MgV7O12 (P1)

The starting structure is that of Mn7CdO12 (Im-3), with Mn replaced by V, and Cd replaced by Mg.

VASP relaxed the atoms and the lattice in PBE+U, with PBE PAW potentials (O, Mg, V_pv), a 520 eV cutoff, Gaussian smearing of 0.05 eV, U = 3.25 eV on V d and 4×4×4 k-points along the computed cell's own vectors. r2SCAN was run once at that geometry, with no U, from the same starting spins. The spins are collinear and spin–orbit coupling is left out, so no moment has an orbital part. An atom's moment is the part within a sphere round it, so the atoms' moments needn't add up to the cell's. In a test, such moments on V to Ni lay typically 0.2 to 0.4 μB from measured ordered moments. In a test, a search of spin orders like the one below ended with antiparallel spins for three in four known antiferromagnets, and with parallel ones for seven in eight ferromagnets.

Computing times, on virtual CPUs of a shared server
Method | k-points | Work | Runs | Total CPU time
PBE+U (VASP) | 4×4×4 | 1 cell of 20 atoms, relaxed | 52 | 50 h
r2SCAN (VASP) | 4×4×4 | 1 cell of 20 atoms, fixed geometry | 1 | 89 min
A total includes any relaxation, mostly from another method's geometry, and further runs for band edges, spin states, other properties or references, whose cells and meshes can differ.

The PBE+U formation energy is against the pure elements, each relaxed by the same method but with no U on V. It includes the fitted corrections of Wang et al. (2021) that the Materials Project uses: −0.687 eV for each O and −1.700 eV for each V. In a test on known compounds, such values lay typically 0.05 eV per atom from measured enthalpies, and over 0.18 in one case of ten. It doesn't show whether the crystal is stable against other compounds.

Net spin moment of the 20-atom cell: PBE+U gives 3.00 μB, r2SCAN gives 3.00 μB
Formation energy: PBE+U gives −2.451 eV/atom
Volume: PBE+U gives 10.79 Å³ per atom

In PBE+U the state given has antiparallel spins that don't cancel, and a gap at the computed k-points. Its spins started with sizes of 3 μB on V. The crystal was first relaxed from a start with parallel spins, and two other patterns of signs were then tried at that geometry. The lower lay 139 meV per atom of V below the first state, so it was relaxed in its turn and was taken further. The first had parallel spins, with a net moment of 13.00 μB for this cell. An order that wasn't tried may lie lower. While the symmetry was kept, the lowest of these states had partly filled d levels and no gap. So it was relaxed again with no symmetry, which lets the d orbitals fill otherwise. That lowered it by 79 meV per atom, and gave the structure and values here. The orders weren't compared again. Any distortions of under 0.02 Å were then averaged out. The crystal started in the space group Im-3 and ended in P1. That change may belong to this one state at 0 K, and need not be seen in a sample.

The crystal is triclinic, P1 (No. 1), with a = 6.467 Å, b = 6.522 Å, c = 6.576 Å, α = 108.9°, β = 109.2°, γ = 109.5°. These and the sites are of the conventional cell, and the computed one has 20 atoms.

Element | Site | Position | Spin moment in PBE+U (μB) | Spin moment in r2SCAN (μB)
O | 1a | 0.7081, 0.1735, 0.8738 | −0.03 | −0.04
O | 1a | 0.3463, 0.7818, 0.1307 | −0.03 | −0.03
O | 1a | 0.7007, 0.8199, 0.5249 | 0.00 | 0.00
O | 1a | 0.3057, 0.1625, 0.4636 | 0.01 | 0.02
O | 1a | 0.1513, 0.8635, 0.7205 | 0.00 | 0.00
O | 1a | 0.8016, 0.1315, 0.3306 | 0.00 | 0.00
O | 1a | 0.7838, 0.4683, 0.6722 | 0.02 | 0.02
O | 1a | 0.1820, 0.4806, 0.3334 | 0.06 | 0.09
O | 1a | 0.8794, 0.6698, 0.2114 | −0.01 | −0.02
O | 1a | 0.1323, 0.2929, 0.8394 | −0.02 | −0.02
O | 1a | 0.5619, 0.7091, 0.8379 | −0.02 | −0.02
O | 1a | 0.5228, 0.3343, 0.2078 | 0.00 | 0.00
Mg | 1a | 0.9254, 0.9858, 0.8889 | 0.00 | 0.00
V | 1a | 0.4945, 0.5263, 0.0166 | 1.91 | 1.87
V | 1a | 0.5733, 0.0622, 0.4973 | 1.88 | 1.80
V | 1a | 0.9198, 0.4973, 0.4411 | −1.83 | −1.67
V | 1a | 0.4916, 0.9927, 0.9880 | 1.86 | 1.78
V | 1a | 0.0089, 0.5060, 0.0121 | 1.87 | 1.80
V | 1a | 0.0175, 0.0066, 0.5014 | −1.84 | −1.71
V | 1a | 0.4766, 0.4940, 0.4926 | −1.02 | −1.10